Relaxed structures from a DFT study of B on O's site in Y3Al5O12 (Ia-3d)

They can include metastable forms and reference structures, such as a clean host or a free molecule. Learned potentials proposed many of the starting structures, and made any amorphous part.

A periodic cell (Al40BO95Y24, charge -2, atomic moments summing to 0.7 μB), relaxed in r2SCAN:
160
Lattice="0 0 -12.0104 0 12.0104 0 12.0104 0 0" pbc="T T T"
Y 3.02 1.496 -12.005
Al 3.006 4.507 -12.007
Al 6.005 6.003 -12.003
Y 3.001 7.501 -11.996
Al 9.011 7.503 -12.004
Al 3.015 10.496 -11.985
Al 0.003 11.988 -11.981
Al 6.016 11.999 -12.009
O 5.404 1.782 -11.643
O 6.596 4.222 -11.637
O 0.603 7.785 -11.636
O 11.37 10.206 -11.588
O 7.793 0.367 -11.41
O 4.22 5.637 -11.395
O 10.222 6.364 -11.405
O 1.81 11.631 -11.366
O 9.6 2.64 -10.818
O 2.404 3.374 -10.799
O 8.396 8.63 -10.795
O 3.622 9.358 -10.777
Y 0.002 2.997 -10.536
Al 5.994 3.003 -10.512
Y 6.002 9.003 -10.502
Al 12.001 8.986 -10.498
O 11.638 0.613 -10.221
O 0.375 5.408 -10.223
O 6.365 6.608 -10.218
O 5.636 11.402 -10.216
O 3.376 1.219 -9.606
O 8.617 4.787 -9.631
O 2.633 7.213 -9.608
O 9.357 10.784 -9.609
O 7.202 2.397 -9.383
O 4.782 3.608 -9.378
O 10.777 8.378 -9.383
O 1.215 9.582 -9.376
Al 2.994 3 -9.002
Al 8.995 2.998 -9.025
Al 1.498 6.003 -9.002
Y 4.498 6.002 -9
Al 7.495 5.994 -9.011
Y 10.498 5.995 -9.019
Al 3.006 9.001 -8.993
Al 8.995 8.994 -9.015
Y 1.5 12 -9.008
Al 4.492 12.003 -9.004
Y 7.495 12.007 -9.007
Al 10.493 12.009 -9.024
O 1.206 2.436 -8.668
O 10.78 3.649 -8.699
O 4.792 8.381 -8.635
O 7.203 9.598 -8.637
O 9.344 1.211 -8.462
O 2.637 4.796 -8.405
O 8.626 7.202 -8.41
O 3.38 10.771 -8.422
O 5.615 0.611 -7.794
O 6.366 5.395 -7.794
O 0.36 6.611 -7.796
O 11.622 11.373 -7.83
Al 11.989 3.049 -7.552
Y 5.99 2.988 -7.503
Al 5.987 9.005 -7.498
Y 12.005 8.986 -7.509
O 3.592 2.633 -7.217
O 8.391 3.367 -7.239
O 2.419 8.627 -7.221
O 9.574 9.344 -7.239
O 1.821 0.369 -6.772
O 11.269 1.832 -6.558
O 10.213 5.624 -6.621
O 4.219 6.373 -6.605
O 7.744 11.634 -6.646
O 0.606 4.237 -6.404
O 6.6 7.788 -6.374
O 5.383 10.216 -6.368
Al 11.942 0.026 -6.068
Al 2.95 1.49 -5.996
Y 9.033 1.482 -5.987
Y 2.992 4.496 -5.997
Al 8.988 4.497 -6.023
Al 5.999 6.004 -6.005
Al 12.004 6.01 -6
Al 3.009 7.509 -5.996
Y 9.012 7.498 -5.999
Al 8.942 10.484 -6.048
Al 5.978 12.009 -6.007
Y 2.926 10.527 -5.948
O 0.636 10.139 -5.722
O 6.583 1.785 -5.639
O 5.404 4.22 -5.639
O 11.384 7.79 -5.638
O 10.156 11.59 -5.504
O 4.188 0.361 -5.392
O 7.784 5.638 -5.411
O 1.786 6.381 -5.401
O 2.468 2.676 -4.785
O 9.569 3.392 -4.789
O 3.612 8.628 -4.775
O 8.373 9.364 -4.803
Al 5.997 3.003 -4.505
Y 11.936 3.012 -4.512
Al 0.009 9.021 -4.511
Y 6.002 9.012 -4.498
B 0.432 0.743 -4.24
O 11.629 5.467 -4.215
O 5.633 6.609 -4.215
O 6.388 11.407 -4.225
O 8.636 1.225 -3.622
O 3.38 4.8 -3.601
O 9.364 7.227 -3.616
O 2.717 10.754 -3.495
O 4.804 2.401 -3.361
O 7.205 3.623 -3.373
O 1.221 8.409 -3.365
O 10.794 9.582 -3.375
Y 10.639 0.063 -3.037
Al 2.997 2.99 -2.993
Al 8.983 3.013 -2.999
Y 1.495 5.995 -3.003
Al 4.504 6.006 -2.995
Y 7.503 6.018 -3
Al 10.499 6.026 -2.992
Al 3.024 8.994 -2.973
Al 9.018 9.024 -3.008
Y 4.528 12.002 -2.991
Al 7.542 12.003 -3.008
Al 1.551 11.982 -2.86
O 10.696 2.523 -2.55
O 1.232 3.641 -2.623
O 7.235 8.383 -2.628
O 4.83 9.578 -2.619
O 9.341 4.833 -2.383
O 3.374 7.212 -2.381
O 8.628 10.771 -2.387
O 2.754 1.199 -2.278
O 6.395 0.588 -1.784
O 5.64 5.411 -1.781
O 11.639 6.601 -1.775
O 0.43 11.292 -1.642
Al 0.014 2.981 -1.525
Y 6 3.001 -1.504
Y 0.002 9.023 -1.497
Al 6.035 8.992 -1.489
O 8.349 2.638 -1.206
O 3.628 3.395 -1.206
O 9.619 8.626 -1.21
O 2.426 9.344 -1.177
O 10.234 0.371 -0.578
O 1.795 5.643 -0.594
O 7.789 6.376 -0.588
O 4.243 11.608 -0.572
O 0.618 1.773 -0.372
O 11.432 4.215 -0.367
O 5.41 7.786 -0.359
O 6.624 10.208 -0.353
Al 9.003 1.5 -0.018
Y 9.013 4.497 -0.019
Al 0.006 5.998 -0.002
Y 9.02 10.513 -0.021

A periodic cell (Al40BO95Y24, atomic moments summing to 0.6 μB), relaxed in r2SCAN:
160
Lattice="0 0 -12.0104 0 12.0104 0 12.0104 0 0" pbc="T T T"
Al 2.987 4.499 -11.984
Al 5.993 5.993 -12.006
Al 12.005 5.991 -12.007
Y 2.998 7.488 -11.989
Al 3.028 10.478 -11.985
Al 6.024 11.986 -12
Al 12.006 11.994 -11.995
Y 3.048 1.48 -11.948
O 5.398 1.772 -11.635
O 6.584 4.209 -11.639
O 0.598 7.779 -11.629
O 11.391 10.21 -11.61
O 7.798 0.36 -11.405
O 4.209 5.624 -11.383
O 10.216 6.363 -11.407
O 1.808 11.622 -11.398
O 9.6 2.632 -10.811
O 2.394 3.361 -10.777
O 8.404 8.629 -10.791
O 3.619 9.346 -10.77
Al 5.985 2.996 -10.501
Y 12.003 2.993 -10.534
Y 6.008 8.994 -10.498
Al 12.004 8.992 -10.496
O 11.639 0.607 -10.233
O 0.371 5.397 -10.224
O 6.364 6.603 -10.218
O 5.642 11.396 -10.207
O 3.372 1.209 -9.559
O 8.617 4.794 -9.625
O 2.63 7.211 -9.599
O 9.367 10.793 -9.613
O 7.203 2.399 -9.378
O 10.786 8.396 -9.366
O 1.212 9.599 -9.368
O 4.768 3.581 -9.349
Al 10.492 0.013 -9.029
Al 2.974 2.998 -8.985
Al 8.993 3.007 -9.029
Al 1.491 6.002 -9.003
Y 4.499 5.999 -9.005
Al 7.495 6.006 -9.003
Y 10.497 6.009 -9.022
Al 3.008 8.994 -8.988
Al 9.003 9.007 -9.006
Y 1.499 11.976 -9.028
Al 4.505 11.988 -8.986
Y 7.501 12.003 -9.009
O 10.779 3.653 -8.689
O 1.199 2.419 -8.647
O 4.793 8.375 -8.619
O 7.216 9.604 -8.63
O 9.35 1.223 -8.44
O 2.625 4.789 -8.388
O 8.629 7.216 -8.392
O 3.387 10.76 -8.406
O 5.628 0.605 -7.778
O 6.363 5.399 -7.787
O 0.359 6.618 -7.796
O 11.611 11.417 -7.81
Al 11.991 3.063 -7.55
Y 6 2.993 -7.501
Al 6.001 9.002 -7.495
Y 11.997 9.031 -7.498
O 8.378 3.377 -7.238
O 2.392 8.634 -7.203
O 9.61 9.381 -7.218
O 3.549 2.646 -7.126
O 1.805 0.323 -6.772
O 10.216 5.629 -6.604
O 4.192 6.35 -6.602
O 7.795 11.643 -6.612
O 11.262 1.881 -6.499
O 0.625 4.246 -6.388
O 6.596 7.784 -6.361
O 5.403 10.215 -6.361
Al 11.982 0.101 -6.085
Al 2.957 1.412 -6.027
Y 8.983 1.507 -6.021
Y 2.994 4.528 -6.01
Al 8.966 4.519 -6.03
Al 5.997 6 -6.001
Al 12.007 6.043 -6.016
Al 2.998 7.506 -5.994
Y 9.007 7.517 -6.001
Y 2.963 10.49 -5.957
Al 9.018 10.519 -6.002
Al 5.998 11.996 -5.999
O 6.588 1.781 -5.63
O 5.385 4.213 -5.639
O 11.409 7.811 -5.64
O 0.61 10.24 -5.635
O 4.199 0.336 -5.393
O 7.774 5.647 -5.401
O 1.782 6.377 -5.391
O 10.236 11.662 -5.405
O 9.528 3.398 -4.789
O 3.617 8.619 -4.779
O 8.411 9.386 -4.791
O 2.048 2.184 -4.675
Y 11.803 3.152 -4.557
Al 5.969 2.991 -4.504
Al 0.022 9.018 -4.499
Y 6.011 9.002 -4.493
B 0.902 1.002 -4.318
O 11.616 5.462 -4.22
O 5.61 6.577 -4.215
O 6.4 11.398 -4.211
O 3.331 4.698 -3.658
O 8.66 1.216 -3.619
O 9.368 7.232 -3.615
O 2.719 10.729 -3.49
O 4.726 2.389 -3.403
O 7.177 3.591 -3.364
O 1.224 8.389 -3.361
O 10.817 9.617 -3.374
Y 10.628 0.059 -3.061
Al 8.958 2.999 -2.991
Al 4.478 5.932 -3.022
Y 1.481 5.986 -2.988
Y 7.489 6.013 -2.998
Al 10.485 6.028 -2.987
Al 3.032 8.96 -2.973
Al 9.031 9.025 -3.007
Y 4.553 11.966 -2.974
Al 7.552 12.004 -3.002
Al 2.958 2.933 -2.899
Al 1.632 11.949 -2.784
O 10.737 2.435 -2.628
O 1.202 3.611 -2.642
O 7.245 8.395 -2.634
O 4.826 9.555 -2.618
O 9.349 4.802 -2.403
O 3.362 7.155 -2.406
O 8.699 10.809 -2.404
O 2.787 1.168 -2.186
O 6.402 0.594 -1.785
O 5.617 5.376 -1.79
O 11.634 6.597 -1.777
O 0.38 11.316 -1.717
Y 5.982 2.993 -1.495
Al 12.004 2.973 -1.524
Y -0.001 8.996 -1.489
Al 6.036 8.977 -1.486
O 8.371 2.632 -1.213
O 3.608 3.39 -1.188
O 9.621 8.627 -1.214
O 2.423 9.335 -1.183
O 10.234 0.376 -0.616
O 1.78 5.625 -0.595
O 7.78 6.369 -0.603
O 4.263 11.583 -0.563
O 0.609 1.766 -0.385
O 11.405 4.201 -0.382
O 5.401 7.774 -0.362
O 6.641 10.2 -0.362
Al 9.004 1.494 -0.015
Y 8.998 4.497 -0.004
Al 9.002 7.501 0.001
Y 9.026 10.507 -0.011

A periodic cell (Al40BO95Y24, charge +2, atomic moments summing to 0.6 μB), relaxed in r2SCAN:
160
Lattice="0 0 -12.0104 0 12.0104 0 12.0104 0 0" pbc="T T T"
Y 3.052 1.506 -11.995
Al 9.004 1.5 -12.007
Al 2.994 4.514 -11.981
Y 9.004 4.505 -12.005
Al 6.002 6.005 -12.004
Y 3.003 7.501 -11.983
Al 9.007 7.502 -12.008
Y 9.006 10.499 -11.999
Al 6.019 12.001 -11.989
O 11.433 10.236 -11.675
O 5.407 1.783 -11.635
O 6.607 4.217 -11.638
O 0.607 7.787 -11.644
O 1.792 11.642 -11.455
O 7.799 0.364 -11.391
O 4.214 5.637 -11.381
O 10.225 6.368 -11.407
O 9.618 2.632 -10.797
O 2.388 3.364 -10.782
O 8.41 8.635 -10.789
O 3.6 9.398 -10.762
Y 0 3.015 -10.523
Al 6.011 3.001 -10.504
Al 0.001 9.009 -10.53
Y 6.011 9.002 -10.496
O 11.628 0.616 -10.28
O 0.375 5.394 -10.227
O 6.376 6.616 -10.212
O 5.631 11.397 -10.197
O 3.375 1.202 -9.608
O 8.644 4.795 -9.606
O 2.635 7.228 -9.591
O 9.391 10.797 -9.621
O 7.229 2.396 -9.377
O 4.788 3.597 -9.37
O 10.805 8.415 -9.382
O 1.219 9.621 -9.395
Y 1.505 11.972 -9.209
Al 10.505 0.028 -9.059
Al 2.999 3.002 -9.019
Al 9.016 3.005 -9.016
Al 1.503 6.003 -9.012
Y 4.51 6.009 -9.016
Al 7.514 6.015 -9.001
Y 10.511 6.007 -9.02
Al 3 9.015 -8.984
Al 9.014 9.011 -9.006
Al 4.506 12.005 -8.975
Y 7.509 12.007 -9.008
O 1.229 2.336 -8.609
O 10.81 3.607 -8.641
O 4.778 8.431 -8.617
O 7.233 9.615 -8.625
O 9.384 1.218 -8.403
O 2.626 4.779 -8.398
O 8.652 7.227 -8.39
O 3.308 10.861 -8.312
O 11.7 11.456 -7.866
O 5.64 0.611 -7.774
O 6.376 5.405 -7.789
O 0.372 6.619 -7.798
Al 0.009 2.995 -7.51
Y 6.044 3.031 -7.517
Y 0.004 8.989 -7.527
Al 6.014 9.01 -7.495
O 3.629 2.66 -7.211
O 8.403 3.379 -7.224
O 2.378 8.661 -7.194
O 9.643 9.409 -7.217
O 10.23 5.639 -6.601
O 4.199 6.366 -6.616
O 7.81 11.648 -6.599
O 11.34 1.805 -6.369
O 0.623 4.218 -6.375
O 6.608 7.788 -6.368
O 5.409 10.216 -6.358
Al 11.852 11.994 -6.159
O 1.687 0.531 -6.123
Al 3.209 1.506 -6.032
Y 8.954 1.528 -6.002
Y 3.001 4.547 -6.022
Al 8.984 4.531 -6.021
Al 0.002 6.042 -6.023
Al 6.003 6.008 -6.003
Al 2.998 7.509 -6.005
Y 9.005 7.519 -6.007
Al 9.011 10.512 -5.993
Al 6.04 11.987 -6
Y 3.006 10.474 -5.921
O 6.602 1.795 -5.633
O 5.382 4.218 -5.641
O 11.419 7.819 -5.649
O 0.551 10.3 -5.634
O 4.272 0.32 -5.402
O 7.782 5.649 -5.398
O 1.786 6.374 -5.403
O 10.235 11.671 -5.373
O 9.56 3.401 -4.783
O 3.617 8.626 -4.788
O 8.411 9.386 -4.784
B 1.41 1.101 -4.726
O 2.265 2.369 -4.737
Al 5.995 3.013 -4.502
Y 11.816 3.2 -4.512
Y 6.019 8.993 -4.492
Al 12.005 9.032 -4.508
O 11.626 5.457 -4.224
O 5.62 6.592 -4.218
O 6.394 11.397 -4.204
O 8.636 1.216 -3.612
O 3.343 4.733 -3.642
O 9.371 7.231 -3.612
O 2.7 10.738 -3.546
O 4.754 2.398 -3.398
O 7.204 3.605 -3.363
O 1.218 8.412 -3.389
O 10.792 9.631 -3.373
Al 7.512 0.005 -2.992
Al 8.975 3.001 -2.985
Y 1.497 6.01 -2.991
Al 4.49 5.963 -3.014
Y 7.496 6.008 -2.994
Al 10.494 6.034 -2.986
Al 3.027 8.97 -2.978
Al 9.01 9.002 -2.996
Y 4.556 11.973 -2.954
Y 10.476 11.995 -2.973
Al 3.003 2.993 -2.907
Al 1.627 12.003 -2.948
O 10.792 2.362 -2.662
O 1.197 3.592 -2.67
O 7.235 8.399 -2.627
O 4.813 9.58 -2.619
O 9.384 4.787 -2.405
O 3.363 7.183 -2.407
O 8.655 10.807 -2.393
O 2.722 1.208 -2.269
O 0.364 11.45 -1.869
O 6.39 0.611 -1.774
O 5.622 5.389 -1.786
O 11.646 6.617 -1.787
Y 6.008 3.013 -1.492
Al 12.006 2.985 -1.517
Y 0.002 8.984 -1.511
Al 6.024 8.99 -1.484
O 8.401 2.632 -1.213
O 3.615 3.398 -1.189
O 9.619 8.636 -1.212
O 2.402 9.356 -1.203
O 10.214 0.37 -0.633
O 1.785 5.632 -0.604
O 7.789 6.373 -0.605
O 4.248 11.618 -0.588
O 0.612 1.787 -0.384
O 11.407 4.21 -0.387
O 5.393 7.789 -0.354
O 6.628 10.216 -0.357
Al 12 0.02 -0.05
Al -0.001 6.001 -0.001
Al 3.026 10.494 -0.007

A periodic cell (Al40BO95Y24, charge +5), relaxed in r2SCAN:
160
Lattice="0 0 -12.0104 0 12.0104 0 12.0104 0 0" pbc="T T T"
Y 8.977 4.49 -11.985
Al 0.001 5.983 -11.985
Y 3.026 7.462 -11.995
Y 8.938 10.479 -12.007
Y 3.106 1.521 -11.875
Al 3.045 10.538 -11.857
Al 11.894 11.896 -11.862
O 6.606 4.188 -11.656
O 0.632 7.762 -11.657
O 11.412 10.155 -11.693
O 5.381 1.781 -11.645
O 7.775 0.372 -11.444
O 4.197 5.611 -11.425
O 10.223 6.362 -11.428
O 1.758 11.68 -11.425
O 9.616 2.61 -10.799
O 2.347 3.351 -10.802
O 8.382 8.623 -10.809
O 3.618 9.326 -10.794
Al 6.013 2.991 -10.495
Y 11.967 3.011 -10.458
Al 0.018 8.97 -10.514
Y 6.017 8.978 -10.503
O 5.59 11.413 -10.265
O 11.632 0.627 -10.24
O 0.351 5.366 -10.226
O 6.372 6.585 -10.236
O 9.368 10.793 -9.675
O 3.376 1.207 -9.606
O 8.645 4.772 -9.614
O 2.63 7.202 -9.627
O 7.229 2.385 -9.372
O 4.776 3.579 -9.378
O 10.799 8.392 -9.396
O 1.23 9.622 -9.416
Al 10.471 12.008 -9.057
Al 2.993 3.001 -8.984
Al 9.001 2.991 -8.999
Al 1.496 5.988 -9.022
Y 4.511 5.988 -9.008
Al 7.506 5.993 -9.009
Y 10.494 6.005 -9.005
Al 3.003 8.98 -9.001
Al 9.005 9.002 -9.02
Y 1.523 12.003 -9.013
Al 4.517 12.005 -8.991
Y 7.499 12.004 -9.031
O 1.205 2.352 -8.642
O 10.802 3.563 -8.621
O 4.787 8.4 -8.636
O 7.225 9.627 -8.65
O 9.388 1.204 -8.382
O 2.622 4.772 -8.411
O 8.637 7.219 -8.411
O 3.365 10.799 -8.407
O 11.625 11.376 -7.89
O 5.66 0.6 -7.796
O 6.384 5.379 -7.791
O 0.365 6.621 -7.815
Al 0.017 2.964 -7.497
Y 6.007 3.005 -7.508
Y -0.001 8.97 -7.538
Al 6.014 9.008 -7.516
O 3.57 2.617 -7.199
O 8.422 3.353 -7.193
O 2.369 8.649 -7.239
O 9.634 9.389 -7.239
O 1.745 0.36 -6.564
O 10.225 5.629 -6.602
O 4.22 6.361 -6.649
O 7.833 11.653 -6.592
O 0.612 4.229 -6.416
O 6.625 7.79 -6.385
O 5.416 10.235 -6.38
O 11.493 1.754 -6.265
Al 11.968 11.939 -6.237
Y 3.014 4.523 -6.058
Al 3.001 7.489 -6.072
Al 6.03 -0.001 -6.036
Al 2.964 1.504 -5.976
Y 8.999 1.504 -6.02
Al 9.008 4.503 -5.989
Al 0 6.048 -6.048
Al 6.008 6.002 -6.018
Y 8.995 7.501 -6.036
Y 3.031 10.502 -6.042
Al 9.039 10.505 -6.016
O 6.605 1.786 -5.607
O 5.354 4.218 -5.65
O 11.42 7.819 -5.637
O 0.577 10.295 -5.609
O 4.216 0.382 -5.414
O 7.789 5.618 -5.378
O 1.779 6.387 -5.425
O 10.301 11.652 -5.375
O 3.639 8.592 -4.862
O 8.439 9.387 -4.787
O 2.325 2.615 -4.732
O 9.623 3.35 -4.728
Y 0.002 3.215 -4.566
Al 5.902 2.992 -4.528
Al 0.008 9.034 -4.513
Y 6.044 9.002 -4.533
O 11.639 5.428 -4.257
O 5.649 6.634 -4.219
O 6.4 11.43 -4.224
O 2.741 10.723 -3.655
O 3.39 4.869 -3.646
O 9.374 7.208 -3.602
O 8.714 1.23 -3.549
O 4.668 2.381 -3.376
O 7.089 3.605 -3.375
O 1.223 8.456 -3.346
O 10.805 9.624 -3.344
Y 4.579 0.05 -3.155
Al 8.758 3.05 -3.067
Al 2.998 3.186 -3.062
Y 1.511 6.095 -3.062
Al 3.109 8.923 -3.147
Al 7.505 0.027 -2.986
Y 7.482 6.029 -3.008
Al 10.489 5.979 -3.038
Al 4.52 6.055 -3.002
Al 8.969 8.97 -3.013
Y 10.421 11.845 -3.046
O 11.753 1.778 -2.729
O 1.237 3.815 -2.676
O 4.8 9.581 -2.665
O 7.22 8.389 -2.637
O 9.425 4.689 -2.458
O 3.366 7.265 -2.374
O 8.615 10.791 -2.397
O 2.182 0.997 -2.267
Al 2.01 11.179 -2.188
B 0.775 1.075 -1.908
O 6.342 0.642 -1.817
O 5.605 5.387 -1.786
O 11.622 6.557 -1.803
O 0.355 11.637 -1.784
Y 5.93 3.028 -1.48
Al 0.114 3.192 -1.524
Y 11.852 8.779 -1.489
Al 5.995 8.991 -1.511
O 8.473 2.618 -1.27
O 3.512 3.315 -1.245
O 9.582 8.61 -1.229
O 2.283 9.681 -1.248
O 4.128 11.651 -0.706
O 10.236 0.346 -0.602
O 0.659 1.755 -0.573
O 1.767 5.624 -0.611
O 7.786 6.34 -0.632
O 11.377 4.19 -0.364
O 5.387 7.777 -0.377
O 6.578 10.229 -0.391
Al 9.009 1.489 -0.013
Al 2.966 4.491 -0.001
Al 5.998 5.993 -0.003
Al 8.979 7.477 0.001
Al 6.009 12.006 -0.027

A periodic cell (Al40BO95Y24, charge +4, atomic moments summing to 0.5 μB), relaxed in r2SCAN:
160
Lattice="0 0 -12.0104 0 12.0104 0 12.0104 0 0" pbc="T T T"
Y 8.994 4.496 -11.979
Al 0.016 5.973 -11.98
Al 6.004 5.988 -12.003
Y 3.04 7.467 -11.983
Al 8.992 7.475 -11.995
Y 8.957 10.485 -12.007
Y 3.133 1.513 -11.899
Al 11.92 11.913 -11.907
Al 3.081 10.541 -11.829
O 11.419 10.164 -11.676
O 5.407 1.779 -11.638
O 6.614 4.195 -11.641
O 0.645 7.767 -11.649
O 7.797 0.37 -11.432
O 4.199 5.601 -11.42
O 10.236 6.366 -11.411
O 1.786 11.687 -11.411
O 9.63 2.605 -10.799
O 2.354 3.332 -10.812
O 8.403 8.625 -10.796
O 3.639 9.325 -10.763
Al 6.026 2.991 -10.489
Y 11.987 3.018 -10.486
Al 0.031 8.975 -10.509
Y 6.035 8.97 -10.492
O 11.653 0.632 -10.265
O 0.375 5.376 -10.216
O 6.376 6.585 -10.221
O 5.628 11.402 -10.236
O 9.388 10.794 -9.662
O 3.4 1.201 -9.603
O 8.658 4.771 -9.605
O 2.647 7.2 -9.611
O 7.242 2.383 -9.366
O 4.787 3.576 -9.37
O 10.816 8.393 -9.387
O 1.247 9.617 -9.409
Al 10.5 0.004 -9.067
Al 3.004 2.988 -8.982
Al 9.021 2.989 -9.001
Al 1.512 5.986 -9.008
Y 4.521 5.981 -9.003
Al 7.518 5.99 -9.002
Y 10.513 5.996 -9.001
Al 3.02 8.976 -8.984
Al 9.022 9 -9.012
Y 1.541 12.006 -9.014
Al 4.539 12.003 -8.979
Y 7.52 12.007 -9.012
O 1.219 2.347 -8.639
O 10.825 3.568 -8.63
O 4.804 8.4 -8.62
O 7.242 9.622 -8.636
O 9.411 1.205 -8.39
O 2.633 4.761 -8.41
O 8.653 7.214 -8.407
O 3.381 10.799 -8.396
O 11.649 11.378 -7.893
O 5.673 0.602 -7.781
O 6.395 5.373 -7.787
O 0.382 6.617 -7.801
Al 0.03 2.967 -7.492
Y 6.024 2.997 -7.496
Y 0.014 8.966 -7.529
Al 6.03 9.005 -7.503
O 3.586 2.605 -7.195
O 8.438 3.354 -7.198
O 2.38 8.644 -7.228
O 9.651 9.383 -7.233
O 10.237 5.634 -6.602
O 4.227 6.342 -6.647
O 7.847 11.654 -6.588
O 1.76 0.356 -6.547
O 0.624 4.222 -6.397
O 6.635 7.784 -6.376
O 5.436 10.232 -6.366
O 11.487 1.751 -6.282
Al 11.981 11.945 -6.229
Al 3.016 7.476 -6.07
Al 2.982 1.498 -5.96
Y 9.017 1.509 -6.008
Y 3.017 4.503 -6.044
Al 9.014 4.51 -5.994
Al 0.016 6.033 -6.031
Al 6.017 5.994 -6.01
Y 9.01 7.5 -6.024
Y 3.044 10.496 -6.034
Al 9.051 10.502 -6.016
Al 6.045 12.009 -6.021
O 6.621 1.78 -5.6
O 5.374 4.207 -5.632
O 11.441 7.813 -5.635
O 0.591 10.286 -5.606
O 4.23 0.371 -5.397
O 7.796 5.624 -5.38
O 1.797 6.379 -5.411
O 10.312 11.642 -5.387
O 3.671 8.572 -4.866
O 8.445 9.388 -4.787
O 2.369 2.615 -4.722
O 9.62 3.37 -4.742
Al 5.94 2.987 -4.507
Y 11.992 3.184 -4.523
Al 0.031 9.019 -4.504
Y 6.07 8.997 -4.522
O 11.645 5.44 -4.24
O 5.646 6.623 -4.22
O 6.42 11.432 -4.214
O 2.776 10.673 -3.66
O 3.389 4.858 -3.637
O 9.386 7.222 -3.615
O 8.757 1.225 -3.542
O 4.697 2.375 -3.359
O 7.142 3.584 -3.368
O 1.244 8.453 -3.326
O 10.816 9.597 -3.348
Al 3.145 8.879 -3.156
Y 4.588 0.048 -3.124
O 0.046 1.453 -3.059
Y 10.475 11.82 -3.061
Al 7.54 0.027 -2.981
Al 8.861 3.069 -3.025
Al 3.008 3.183 -3.048
Y 1.505 6.046 -3.029
Al 4.527 6.035 -3
Y 7.491 6.037 -2.997
Al 10.487 5.984 -3.024
Al 8.983 8.969 -3.008
O 4.825 9.559 -2.659
O 1.24 3.744 -2.635
O 7.237 8.382 -2.629
O 9.336 4.789 -2.415
O 3.377 7.239 -2.37
O 8.626 10.773 -2.392
O 2.313 0.866 -2.173
Al 2.033 11.079 -2.189
B 0.863 0.993 -2.001
O 6.37 0.629 -1.807
O 5.619 5.383 -1.782
O 11.627 6.561 -1.791
O 0.398 11.51 -1.76
Al 11.899 3.153 -1.642
Y 5.982 3.02 -1.481
Y 11.862 8.788 -1.475
Al 6.018 8.984 -1.498
O 8.444 2.634 -1.241
O 3.544 3.31 -1.242
O 9.596 8.606 -1.217
O 2.353 9.637 -1.208
O 0.577 1.708 -0.716
O 10.24 0.343 -0.633
O 1.788 5.643 -0.612
O 7.782 6.354 -0.601
O 4.21 11.627 -0.632
O 5.391 7.776 -0.367
O 6.611 10.213 -0.373
O 11.416 4.198 -0.329
Al 9.023 1.491 -0.02
Al 2.966 4.481 -0.012
Al 6.03 11.995 -0.01

A periodic cell (Al20BO47Y12, charge +3), relaxed in r2SCAN:
80
Lattice="6.0052 6.0052 -6.0052 6.0052 6.0052 6.0052 6.0052 -6.0052 -6.0052" pbc="T T T"
O 11.594 0.589 -10.286
Al 10.469 -0.025 -9.082
Al 9.029 2.969 -8.994
O 13.243 2.308 -8.582
O 9.376 1.177 -8.392
Al 12.039 2.953 -7.462
O 8.396 3.359 -7.225
O 7.791 -0.374 -6.605
O 6.611 -4.237 -6.384
O 12.638 4.205 -6.344
Al 11.805 -0.111 -6.183
O 11.457 1.748 -6.233
Al 8.975 -1.502 -5.965
Al 6.036 -0.045 -5.998
Y 8.922 1.516 -5.968
Al 8.993 4.513 -6.039
Y 14.996 4.538 -6.014
O 6.592 1.784 -5.643
O 7.767 5.638 -5.461
O 10.209 -0.352 -5.357
O 13.788 6.367 -5.387
O 8.377 -2.642 -4.772
O 14.285 2.292 -4.793
O 9.542 3.42 -4.758
Y 6.007 -3.022 -4.495
Al 5.982 3.009 -4.527
Y 11.774 3.268 -4.469
O 6.378 -0.638 -4.207
O 11.601 5.461 -4.198
O 15.337 4.727 -3.655
O 8.614 1.213 -3.604
O 9.354 7.213 -3.616
O 4.741 2.405 -3.413
O 7.198 3.595 -3.385
O 13.232 8.413 -3.397
Y 7.486 5.947 -3.218
Al 8.991 -3.013 -3.025
Y 4.538 -0.046 -2.965
Al 7.488 -0.007 -3.003
Y 10.422 -0.037 -2.972
Al 8.953 2.987 -2.968
Al 10.476 6.033 -2.959
Y 13.497 6.028 -2.991
Al 3.011 3.012 -2.887
O 13.205 3.576 -2.682
O 4.81 -2.455 -2.587
O 10.775 2.368 -2.649
O 8.619 -1.223 -2.39
O 2.695 1.224 -2.308
O 9.31 4.847 -2.313
O 5.663 5.419 -1.882
O 6.377 0.611 -1.783
O 11.617 6.627 -1.762
Y 6.005 2.963 -1.528
Al 12.01 2.965 -1.506
Y 12.048 9.026 -1.536
O 8.379 2.635 -1.194
O 3.627 3.419 -1.183
O 9.654 8.689 -1.239
O 4.238 -0.39 -0.592
O 10.177 0.349 -0.64
O 11.412 4.185 -0.38
O 7.738 6.5 -0.101
Al 9.3 7.489 -0.109
Al 6.008 0.035 -0.005
Al 11.977 0.017 -0.046
Y 3.033 1.507 0.018
Al 8.989 1.492 0.008
Y 9.037 4.436 0.057
O 11.398 10.229 0.327
O 5.407 1.803 0.352
O 6.544 4.28 0.358
O 10.284 6.298 0.601
B 7.489 7.125 1.143
O 9.617 2.619 1.219
Al 5.992 3.014 1.492
O 8.668 4.781 2.426
O 4.772 3.619 2.616
Al 7.589 6.016 3.075
O 6.329 5.453 4.127
